Tetragonal CoMnSbO6 from first principles

The starting structure is that of FeVSbO6 (P42nm), with Fe replaced by Co, and V replaced by Mn.

Method
VASP relaxed the atoms and the lattice in PBE+U, with PBE PAW potentials (O, Mn_pv, Co, Sb), a 520 eV cutoff, Gaussian smearing of 0.05 eV, U = 3.9 eV on Mn d, U = 3.32 eV on Co d and 5×5×3 k-points along the computed cell's own vectors. r2SCAN was run once at that geometry, with no U, from the same starting spins. The spins are collinear and spin–orbit coupling is left out, so no moment has an orbital part. An atom's moment is the part within a sphere round it, so the atoms' moments needn't add up to the cell's. In a test, such moments on V to Ni lay typically 0.2 to 0.4 μB from measured ordered moments. In a test, a search of spin orders like the one below ended with antiparallel spins for three in four known antiferromagnets, and with parallel ones for seven in eight ferromagnets.

Computing times, on virtual CPUs of a shared Intel Xeon server
Method | k-points | Work | Runs | Total CPU time
PBE+U (VASP) | 5×5×3 | 1 cell of 18 atoms, relaxed | 8 | 50 min
r2SCAN (VASP) | 5×5×3 | 1 cell of 18 atoms, fixed geometry | 1 | 20 min
A total includes any relaxation, mostly from another method's geometry, and further runs for band edges, spin states, other properties or references, whose cells and meshes can differ.

The PBE+U formation energy is against the pure elements, each relaxed by the same method but with no U on Mn or Co. It includes the fitted corrections of Wang et al. (2021) that the Materials Project uses: −0.687 eV for each O, −1.668 eV for each Mn and −1.638 eV for each Co. In a test on known compounds, such values lay typically 0.05 eV per atom from measured enthalpies, and over 0.18 in one case of ten. It doesn't show whether the crystal is stable against other compounds.

Structure
The crystal is tetragonal, P42nm (No. 102), with a = 4.586 Å, c = 9.156 Å. These and the sites are of the conventional cell, and the computed one has 18 atoms.

Element | Site | Position | Spin moment in PBE+U (μB) | Spin moment in r2SCAN (μB)
O | 4c | 0.1940, 0.1940, 0.6621 | 0.07 | 0.12
O | 4c | 0.1998, 0.1998, 0.0016 | 0.08 | 0.13
O | 4c | 0.1895, 0.1895, 0.3366 | 0.08 | 0.13
Mn | 2a | 0, 0, 0.4989 | 3.24 | 3.00
Co | 2a | 0, 0, 0.1664 | 3.07 | 3.03
Sb | 2a | 0, 0, 0.8343 | 0.03 | 0.02

Results
Property | Method and value
Net spin moment of the 18-atom cell | PBE+U gives 14.00 μB, r2SCAN gives 14.01 μB
Formation energy | PBE+U gives −1.673 eV/atom
Volume | PBE+U gives 10.70 Å³ per atom

In PBE+U the state given has parallel spins, and a gap at the computed k-points. Its spins started with sizes of 5 μB on Mn and 4 μB on Co. The crystal was first relaxed from a start with parallel spins, and two other patterns of signs were then tried at that geometry. The first state is the one given. The nearest other had antiparallel spins that don't cancel, with a net moment of 2.00 μB for this cell, and lay 6 meV per atom of Co or Mn above it. So small a difference leaves the true order open. The same was done from low starting moments on Co, which ended 11 meV per atom higher, with no moment on Co. The relaxation kept the symmetry of the atoms and their starting spins. Any distortions of under 0.02 Å were then averaged out.